Relaxed structures: ScZnIn2

One point defect at a time was put into ScZnIn2: In vacancy; B interstitial. The perfect cell has 32 atoms. Its lattice was held, and the atoms relaxed.

ScZnIn2 (P4/mmm), relaxed in PBEsol (VASP):
{"group": "P4/mmm", "cell": {"a": 4.313, "c": 4.246}, "sites": [["In", "2e", 0, 0.5, 0.5], ["Sc", "1a", 0, 0, 0], ["Zn", "1c", 0.5, 0.5, 0]]}

A neutral In vacancy in ScZnIn2 (P4/mmm), 32-atom cell, relaxed in r2SCAN (VASP):
{"group": "Immm", "cell": {"a": 8.707, "b": 8.707, "c": 17.15}, "sites": [["In", "2b", 0, 0.5, 0.5], ["In", "2c", 0, 0, 0.5], ["In", "2d", 0, 0.5, 0], ["In", "4i", 0, 0, 0.2464], ["In", "4j", 0, 0.5, 0.2473], ["In", "8k", 0.25, 0.25, 0.25], ["In", "8n", 0.2335, 0.2414, 0], ["Sc", "8m", 0.2474, 0, 0.3756], ["Sc", "8m", 0.2482, 0.5, 0.3757], ["Zn", "8l", 0, 0.2472, 0.1238], ["Zn", "8l", 0, 0.2497, 0.3763]]}

A neutral In vacancy in ScZnIn2 (P4/mmm), 32-atom cell, relaxed in PBEsol (VASP):
{"group": "Immm", "cell": {"a": 8.625, "b": 8.625, "c": 16.983}, "sites": [["In", "2b", 0, 0.5, 0.5], ["In", "2c", 0, 0, 0.5], ["In", "2d", 0, 0.5, 0], ["In", "4i", 0, 0, 0.2474], ["In", "4j", 0, 0.5, 0.2478], ["In", "8k", 0.25, 0.25, 0.25], ["In", "8n", 0.2335, 0.241, 0], ["Sc", "8m", 0.2482, 0, 0.3757], ["Sc", "8m", 0.249, 0.5, 0.3755], ["Zn", "8l", 0, 0.2467, 0.1242], ["Zn", "8l", 0, 0.2498, 0.3763]]}

A neutral B interstitial in ScZnIn2 (P4/mmm), 32-atom cell, relaxed in r2SCAN (VASP):
{"group": "Immm", "cell": {"a": 8.707, "b": 8.707, "c": 17.15}, "sites": [["B", "2b", 0, 0.5, 0.5], ["In", "4i", 0, 0, 0.1285], ["In", "4i", 0, 0, 0.3757], ["In", "4j", 0, 0.5, 0.1262], ["In", "4j", 0, 0.5, 0.3664], ["In", "16o", 0.2468, 0.252, 0.1261], ["Sc", "4e", 0.2375, 0, 0], ["Sc", "4f", 0.2492, 0, 0.5], ["Sc", "8m", 0.248, 0, 0.2498], ["Zn", "4g", 0, 0.2569, 0], ["Zn", "4h", 0, 0.249, 0.5], ["Zn", "8l", 0, 0.2485, 0.2505]]}

A neutral B interstitial in ScZnIn2 (P4/mmm), 32-atom cell, relaxed in PBEsol (VASP):
{"group": "Immm", "cell": {"a": 8.625, "b": 8.625, "c": 16.983}, "sites": [["B", "2b", 0, 0.5, 0.5], ["In", "4i", 0, 0, 0.1285], ["In", "4i", 0, 0, 0.3757], ["In", "4j", 0, 0.5, 0.1261], ["In", "4j", 0, 0.5, 0.3661], ["In", "16o", 0.2472, 0.2517, 0.126], ["Sc", "4e", 0.2367, 0, 0], ["Sc", "4f", 0.2493, 0, 0.5], ["Sc", "8m", 0.2479, 0, 0.25], ["Zn", "4g", 0, 0.2566, 0], ["Zn", "4h", 0, 0.2483, 0.5], ["Zn", "8l", 0, 0.2482, 0.2503]]}
